Tl4I3Cl (Cm)

This crystal was modelled from TlI (Cmcm) by replacing 25% of the I by Cl in an ordered pattern.

Structure relaxed by r2SCAN+rVV10 in our DFT code. Also run on that structure: the hybrid HSE06 (VASP). Relaxed separately: rVV10 (our DFT code).

Computing times, on virtual CPUs of a shared AMD EPYC server
Method | k-points | One run
r2SCAN+rVV10 (our DFT code) | 4×4×4 | 65 s on 1 CPU
rVV10 (our DFT code) | 4×4×4 | 49 s on 1 CPU
HSE06 (VASP) | 2×2×2 | not given
DD-RSH-CAM (our DFT code) | 2×2×2 | 54 s on 1 CPU
One run is the wall time to compute the 8-atom cell from scratch, at fixed geometry with those k-points, plus any analysis of its bands, orbitals and charges, which differs between methods. One run of DD-RSH-CAM (our DFT code) leaves out the run for its permittivity.

Spin-orbit coupling is left out of the properties listed below, though the crystal holds I and Tl. The formation energy's elemental references include the I2 molecule.

data_Tl4I3Cl
_symmetry_space_group_name_H-M 'Cm'
_symmetry_Int_Tables_number 8
_cell_length_a 8.907
_cell_length_b 10.396
_cell_length_c 6.713
_cell_angle_alpha 90
_cell_angle_beta 110.13
_cell_angle_gamma 90
loop_
_atom_site_label
_atom_site_fract_x
_atom_site_fract_y
_atom_site_fract_z
Cl1 0.8009 0 0.7393
I1 0.2843 0 0.7028
I2 0.4435 0.2344 0.2667
Tl1 0.7112 0 0.2729
Tl2 0.1492 0 0.1658
Tl3 0.0837 0.2749 0.7929

Band gap (eV): r2SCAN+rVV10 gives 2.20, HSE06 gives 2.54, rVV10 gives 1.74
Formation energy (eV/atom): r2SCAN+rVV10 gives −0.974, rVV10 gives −0.950
Volume per atom (Å³): r2SCAN+rVV10 gives 36.48, rVV10 gives 37.68
Bulk modulus (GPa): rVV10 gives 19
Harmonic-mean electron mass (m_e): r2SCAN+rVV10 gives 0.375, rVV10 gives 0.320
Shear modulus (GPa): rVV10 gives 6

In r2SCAN+rVV10 the gap is nearly direct in this ordered cell; the valence edge is mainly I p and Tl s; the conduction edge is mainly Tl p.

At 0 K, r2SCAN+rVV10 finds no imaginary vibration at the zone centre. Its r2SCAN+rVV10 energy of mixing from TlI and TlCl in the Cmcm structure is +22 meV/atom.